Crystal record: Ta3W4 (R3m)

Ta3W4 was derived from Ta3Mo4 (I4/mmm) by relaxing it anew from a structure of space group R3m, then replacing Mo by W.

We optimised the atoms and lattice with plane-wave r2SCAN in VASP, keeping the symmetry. For comparison we relaxed it with the machine-learned potential SevenNet-0.

Computing times, on virtual CPUs of a shared Intel Xeon server
Method | k-points | One run
r2SCAN (VASP) | 9×9×9 | not given
r2SCAN (GPAW) | 9×9×9 | 6.8 min on 8 CPUs
rSCAN (VASP) | 9×9×9 | not given
SevenNet-0 | n/a | under 1 s on 1 CPU
One run is the wall time to compute the 7-atom cell from scratch, at fixed geometry with those k-points, plus any analysis of its bands, orbitals and charges, which differs between methods.

The density of states is a broadened average over interpolated bands, and can be 20% or more from the value at the Fermi level itself.

Method | Formation energy (eV/atom) | Volume per atom (Å³) | Bulk modulus (GPa) | Density of states at E_F (states/eV per atom)
r2SCAN | −0.084 | 16.71 | n/a | 0.59
SevenNet-0 | −0.224 | 16.92 | 278 | n/a

It has no band gap in r2SCAN, and the states at the Fermi level are mainly W d and Ta d.

At 0 K, SevenNet-0 finds no imaginary vibration in a supercell of 56 atoms.

Trigonal, R3m (No. 160, hexagonal axes), with a = 4.547 Å, c = 19.591 Å
W 3a (0, 0, 0.2855), 3a (0, 0, 0.5738), 3a (0, 0, 0.7157), 3a (0, 0, 0.8576)
Ta 3a (0, 0, 0.9999), 3a (0, 0, 0.1468), 3a (0, 0, 0.4277)